Relaxed structures: MgCuAl2

The amount of Au in MgCuAl2 was varied, by putting it in place of one Cu atom in cells of 32 and 16 atoms. In each cell the atoms and the lattice relaxed.

MgCuAl2 (Cmcm), relaxed in PBE+D4 (CP2K):
{"group": "Cmcm", "cell": {"a": 3.978, "b": 9.223, "c": 7.069}, "sites": [["Al", "8f", 0, 0.3562, 0.5545], ["Cu", "4c", 0, 0.2211, 0.25], ["Mg", "4c", 0, 0.0632, 0.75]]}

Au substituting for Cu in MgCuAl2 (Cmcm), 12.5% Au, relaxed in r2SCAN (VASP):
{"group": "Fmm2", "cell": {"a": 7.988, "b": 14.183, "c": 18.512}, "sites": [["Al", "8c", 0, 0.0971, 0.9474], ["Al", "8c", 0, 0.0976, 0.4484], ["Al", "8c", 0, 0.1524, 0.8023], ["Al", "8c", 0, 0.1557, 0.3056], ["Al", "16e", 0.2402, 0.1, 0.6963], ["Al", "16e", 0.2481, 0.1529, 0.552], ["Au", "4a", 0, 0, 0.234], ["Cu", "4a", 0, 0, 0.7349], ["Cu", "8b", 0.25, 0.25, 0.2657], ["Cu", "8c", 0, 0.2487, 0.0151], ["Cu", "8d", 0.2495, 0, 0.485], ["Mg", "4a", 0, 0, 0.0892], ["Mg", "4a", 0, 0, 0.592], ["Mg", "8b", 0.25, 0.25, 0.4079], ["Mg", "8c", 0, 0.2454, 0.1575], ["Mg", "8d", 0.2459, 0, 0.8432]]}

Au substituting for Cu in MgCuAl2 (Cmcm), 12.5% Au, relaxed in PBEsol (VASP):
{"group": "Fmm2", "cell": {"a": 7.959, "b": 14.225, "c": 18.543}, "sites": [["Al", "8c", 0, 0.0973, 0.5528], ["Al", "8c", 0, 0.0978, 0.0518], ["Al", "8c", 0, 0.1522, 0.6974], ["Al", "8c", 0, 0.1556, 0.1943], ["Al", "16e", 0.2401, 0.1003, 0.8039], ["Al", "16e", 0.248, 0.1527, 0.9478], ["Au", "4a", 0, 0, 0.2655], ["Cu", "4a", 0, 0, 0.7645], ["Cu", "8b", 0.25, 0.25, 0.2347], ["Cu", "8c", 0, 0.2487, 0.4855], ["Cu", "8d", 0.2496, 0, 0.0145], ["Mg", "4a", 0, 0, 0.4103], ["Mg", "4a", 0, 0, 0.9075], ["Mg", "8b", 0.25, 0.25, 0.0925], ["Mg", "8c", 0, 0.2452, 0.343], ["Mg", "8d", 0.2465, 0, 0.6563]]}

Au substituting for Cu in MgCuAl2 (Cmcm), 25% Au, relaxed in r2SCAN (VASP):
16
Lattice="2.0002 4.6286 0 -6.0268 4.64 0 4.0135 -0.0057 7.1468" pbc="T T T"
Al -3.942 3.295 0.351
Al -0.079 3.308 0.363
Cu -2.016 2.6 1.787
Au 2.008 2.607 1.787
Mg -1.984 5.231 1.787
Mg 1.953 5.281 1.787
Al -0.079 3.308 3.211
Al -1.942 7.924 3.222
Al 2.022 1.295 4.017
Al -0.024 5.988 3.971
Mg 2.003 4.019 5.298
Cu 2 6.652 5.34
Mg -2.011 4.025 5.422
Cu -2.013 6.658 5.381
Al 0.009 5.929 6.703
Al 3.989 5.982 6.749

Au substituting for Cu in MgCuAl2 (Cmcm), 25% Au, relaxed in PBEsol (VASP):
16
Lattice="1.9927 4.6331 0 -5.9975 4.6415 0 3.9951 -0.0042 7.1777" pbc="T T T"
Al -3.923 3.301 0.35
Al -0.078 3.314 0.359
Cu -2.005 2.59 1.794
Au 1.999 2.599 1.794
Mg -1.976 5.226 1.794
Mg 1.952 5.275 1.794
Al -0.078 3.314 3.229
Al -1.931 7.935 3.239
Al 2.013 1.297 4.032
Al -0.022 5.987 3.985
Mg 1.995 4.032 5.319
Mg -2.001 4.036 5.448
Cu -2.002 6.673 5.402
Cu 1.993 6.669 5.364
Al 0.011 5.934 6.734
Al 3.973 5.983 6.782
